Relaxed structures: InGa3N4

In InGa3N4, every N atom was replaced by P or As. Each began in the structure of InGa3N4, and the atoms and the lattice relaxed within its symmetry.

InGa3P4 (Cm), relaxed in PBEsol:
{"group": "Cm", "cell": {"a": 14.558, "b": 3.907, "c": 6.781, "beta": 117.6}, "sites": [["Ga", "2a", 0.246, 0.5, 0.0798], ["Ga", "2a", 0.2536, 0, 0.5869], ["Ga", "2a", 0.5, 0.5, 0.6642], ["In", "2a", 0.4987, 0, 0.1673], ["P", "2a", 0.0625, 0.5, 0.8824], ["P", "2a", 0.0711, 0, 0.4184], ["P", "2a", 0.3042, 0, 0.9732], ["P", "2a", 0.3139, 0.5, 0.4778]]}

InGa3As4 (Cm), relaxed in PBEsol:
{"group": "Cm", "cell": {"a": 15.131, "b": 4.062, "c": 7.047, "beta": 117.6}, "sites": [["As", "2a", 0.0623, 0.5, 0.8828], ["As", "2a", 0.0708, 0, 0.417], ["As", "2a", 0.3046, 0, 0.9739], ["As", "2a", 0.3138, 0.5, 0.4778], ["Ga", "2a", 0.246, 0.5, 0.08], ["Ga", "2a", 0.2537, 0, 0.5873], ["Ga", "2a", 0.4999, 0.5, 0.6639], ["In", "2a", 0.4988, 0, 0.1673]]}
